Relaxed structures: TiNbRu2

In TiNbRu2, a fraction x of the Ru atoms was replaced by Co. Every composition used one cell of 8 atoms with 4 of these sites, and the atoms and the lattice relaxed.

TiNbCo2 (P4/mmm), spin-polarized, relaxed in PBEsol (VASP):
{"group": "P4/mmm", "cell": {"a": 4.227, "c": 2.997}, "sites": [["Co", "2f", 0, 0.5, 0], ["Nb", "1d", 0.5, 0.5, 0.5], ["Ti", "1b", 0, 0, 0.5]]}
